Relaxed structures: ZnO

In ZnO, every Zn atom was replaced by Be or Mg. Each began in the structure of ZnO, and the atoms and the lattice relaxed within its symmetry.

ZnO (P63mc), relaxed in revPBE (GPAW):
{"group": "P6_3mc", "cell": {"a": 3.31, "c": 5.338}, "sites": [["O", "2b", "1/3", "2/3", 0.3798], ["Zn", "2b", "1/3", "2/3", 0.0005]]}

BeO (P63mc), relaxed in revPBE (GPAW):
{"group": "P6_3mc", "cell": {"a": 2.744, "c": 4.454}, "sites": [["Be", "2b", "1/3", "2/3", 0.0012], ["O", "2b", "1/3", "2/3", 0.3791]]}

MgO (P63mc), relaxed in PBEsol (Quantum ESPRESSO):
{"group": "P6_3mc", "cell": {"a": 3.302, "c": 5.019}, "sites": [["Mg", "2b", "1/3", "2/3", 0.9916], ["O", "2b", "1/3", "2/3", 0.3887]]}

MgO (P63mc), relaxed in revPBE (GPAW):
{"group": "P6_3mc", "cell": {"a": 3.34, "c": 5.173}, "sites": [["Mg", "2b", "1/3", "2/3", 0.9946], ["O", "2b", "1/3", "2/3", 0.3857]]}

MgO (P63mc), held on the lattice of ZnO, relaxed in PBEsol (Quantum ESPRESSO):
{"group": "P6_3mc", "cell": {"a": 3.231, "c": 5.216}, "sites": [["Mg", "2b", "1/3", "2/3", 0.9996], ["O", "2b", "1/3", "2/3", 0.3807]]}

MgO (P63mc), held on the lattice of ZnO, relaxed in revPBE (GPAW):
{"group": "P6_3mc", "cell": {"a": 3.31, "c": 5.338}, "sites": [["Mg", "2b", "1/3", "2/3", 0.9995], ["O", "2b", "1/3", "2/3", 0.3808]]}
